Monoclinic In2Sb2TeS5 from first principles

In2Sb2TeS5 was derived from InSbSe3 (Cm; itself made from In2Se3 by substitution) by replacing Se by S, then replacing 16.7% of the S by Te in an ordered pattern.

r2SCAN+D3(BJ): meta-GGA DFT, gave the structure
HSE06+D3(BJ): hybrid DFT, relaxed for itself
rVV10: plane-wave DFT, relaxed for itself

Computing times, on virtual CPUs of a shared AMD EPYC server
Method | k-points | One run
r2SCAN+D3(BJ) | 8×8×8 | 3.5 min on 2 CPUs
rVV10 | 8×8×8 | 2.8 min on 2 CPUs
r2SCAN+D3(BJ)-ATM | 8×8×8 | 94 s on 2 CPUs
HSE06+D3(BJ) | 8×8×8 | 82 s on 16 CPUs
One run is the wall time to compute the 10-atom cell from scratch, at fixed geometry with those k-points, plus any analysis of its bands, orbitals and charges, which differs between methods.

Spin-orbit coupling is left out of the properties listed below, though the crystal holds Sb and Te. The formation energy's elemental references include the S8 molecule. HSE06+D3(BJ): In tests on layered crystals, this functional made a layer's own lattice about 1% too small, and put the layers about 3% too close.

The crystal is monoclinic (Cm). Its primitive cell in extended XYZ format, in Å:
10
Lattice="3.3538 1.9363 0.0049 -3.4797 6.0267 0.1134 -0.1561 4.1191 9.3834" pbc="T T T"
Te -0.231 4.249 9.26
S -0.182 4.188 0.103
S 1.021 5.969 3.372
S 1.028 2.083 3.296
S -1.331 6.162 6.283
S -1.261 9.913 6.348
In 1.045 5.917 7.105
In -2.413 8.033 7.735
Sb -1.19 5.93 1.944
Sb 2.168 3.986 2.003

At 0 K, rVV10 finds no imaginary vibration at the zone centre. Its r2SCAN+D3(BJ) energy of mixing from InSbS3 and InSbTe3 in the P3m1 structure is +51 meV/atom.

Property | Method and value
Band gap (eV) | r2SCAN+D3(BJ) gives 0.87, HSE06+D3(BJ) gives 1.10, rVV10 gives 0.57
Formation energy (eV/atom) | r2SCAN+D3(BJ) gives −0.473, HSE06+D3(BJ) gives −0.458, rVV10 gives −0.405
Volume per atom (Å³) | r2SCAN+D3(BJ) gives 25.12, HSE06+D3(BJ) gives 23.96, rVV10 gives 26.18
Harmonic-mean electron mass (m_e) | r2SCAN+D3(BJ) gives 0.375, HSE06+D3(BJ) gives 0.345, rVV10 gives 0.353

In r2SCAN+D3(BJ) the gap is indirect; the valence edge is mainly S p and Te p.